Rh6FeIr (P-3m1)

This crystal was built from Rh3Co (P63/mmc) by replacing Co by Ir, then making a 2 + 2 superlattice of Ir and Fe (0001) planes.

How was it computed?
The geometry is from PBEsol (VASP, 450 eV cutoff) under symmetry constraints. Values from the machine-learned potential MACE-MPA-0 and r2SCAN (VASP) follow a separate relaxation.

Computing times, on virtual CPUs of a shared Intel Xeon server
Method | k-points | One run
PBEsol (VASP) | 7×7×4 | not given
r2SCAN (VASP) | 7×7×4 | not given
TM (VASP) | 7×7×4 | not given
MACE-MPA-0 | n/a | under 1 s on 1 CPU
PBEsol+DMFT (w2dynamics) | 8×8×4 | 14 min on 16 CPUs
One run is the wall time to compute the 16-atom cell from scratch, at fixed geometry with those k-points, plus any analysis of its bands, orbitals and charges, which differs between methods. DMFT's k-points and times are for primitive cells, which can have fewer atoms, and one run covers its bands and all the iterations of its loop.

The density of states is a broadened average over interpolated bands, and can be 20% or more from the value at the Fermi level itself. Bulk Rh6FeIr (2 + 2 superlattice) was computed with parallel spins. At its relaxed geometry under PBEsol, one antiparallel start ends within 15 meV per magnetic atom, so the true order is left open.

Where are the atoms?
data_Rh6FeIr
_symmetry_space_group_name_H-M 'P-3m1'
_symmetry_Int_Tables_number 164
_cell_length_a 5.372
_cell_length_b 5.372
_cell_length_c 8.591
_cell_angle_alpha 90
_cell_angle_beta 90
_cell_angle_gamma 120
loop_
_atom_site_label
_atom_site_fract_x
_atom_site_fract_y
_atom_site_fract_z
Fe1 0.6667 0.3333 0.3763
Ir1 0.3333 0.6667 0.1265
Rh1 0.168 0.3359 0.3769
Rh2 0.3334 0.1667 0.1273

What is known of its stability?
At 0 K, MACE-MPA-0 finds no imaginary vibration in a supercell of 64 atoms.

What does the calculation predict?
Property | PBEsol | MACE-MPA-0 | r2SCAN
Formation energy (eV/atom) | −0.012 | −0.023 | n/a
Spin moment per atom (μB) | 0.50 | n/a | 0.65
Volume per atom (Å³) | 13.42 | 13.99 | n/a
Bulk modulus (GPa) | n/a | 259 | n/a
Density of states within 0.4 eV of E_F (states/eV per atom) | 1.28 | n/a | 1.11

It has no band gap in PBEsol, and the states at the Fermi level are mainly Rh d. Dynamical mean-field theory (PBEsol+DMFT in w2dynamics; U = 6.6 eV and J = 0.82 eV on Fe d; U = 4.5 eV and J = 0.67 eV on Rh d) describes the paramagnet at 600 K. Such results depend on U and J. The paramagnet is a metal whose carriers scatter off the localised d electrons of Fe, so no mass enhancement is given. It has unscreened d moments of up to 2.7 μB.